Computed properties of BaCaO2 (P-6m2)

The starting structure is that of BaO (P6_3/mmc), with half of the Ba replaced by Ca in one ordered arrangement.

The geometry is from PBEsol (VASP, 520 eV cutoff) under symmetry constraints. Single-point runs followed with G0W0@PBE (VASP). Values from the machine-learned potential MACE-MPA-0 and r2SCAN+D3(BJ) (GPAW) follow a separate relaxation.

Computing times, on virtual CPUs of a shared server
Method | k-points | One run
PBEsol (VASP) | 9×9×4 | not given
r2SCAN+D3(BJ) (GPAW) | 9×9×4 | 1.9 min on 2 CPUs
HSE06@PBE (GPAW) | 5×5×3 | 44 s on 2 CPUs
G0W0@PBE (VASP) | 4×4×2 | not given
MACE-MPA-0 | n/a | under 1 s on 1 CPU
One run is the wall time to compute the 4-atom cell from scratch, at fixed geometry with those k-points, plus any analysis of its bands, orbitals and charges, which differs between methods.

The G0W0@PBE gap is rough, as its k-mesh is coarse.

The crystal is hexagonal (P-6m2). Its primitive cell in POSCAR format:
BaCaO2
1.0
3.5359 0 0
-1.768 3.0622 0
0 0 6.2397
O Ca Ba
2 1 1
Direct
0.6667 0.3333 0.2742
0.6667 0.3333 0.7258
0.3333 0.6667 0.5
0 0 0

Ba has 6 O at 2.66 Å; Ca has 6 O at 2.48 Å.

Property | PBEsol | G0W0@PBE | MACE-MPA-0 | r2SCAN+D3(BJ)
Band gap (eV) | 2.47 | 4.01 | n/a | 3.02
Formation energy (eV/atom) | −2.653 | n/a | −2.669 | −2.843
Volume per atom (Å³) | 16.89 | n/a | 17.82 | 17.04
Mean static permittivity | 18.2 | n/a | n/a | n/a
Bulk modulus (GPa) | 89 | n/a | 80 | n/a
Harmonic-mean electron mass (m_e) | 0.611 | n/a | n/a | 0.634

In PBEsol the gap is indirect; the valence edge is mainly O p; the conduction edge is mainly Ba d and Ca d. mBJ in the program VASP has no result, as it failed a test of convergence.

At 0 K, PBEsol finds no imaginary vibration at the zone centre.